Relaxed structures: MgTiO3

In MgTiO3, every O atom was replaced by S or Se. Each began in the structure of MgTiO3, and the atoms and the lattice relaxed within its symmetry.

MgTiSe3 (R-3), relaxed in PBE (GPAW):
{"group": "R-3", "cell": {"a": 6.57, "c": 18.115}, "sites": [["Mg", "6c", 0, 0, 0.3484], ["Se", "18f", 0.0042, 0.6449, 0.4192], ["Ti", "6c", 0, 0, 0.1658]]}
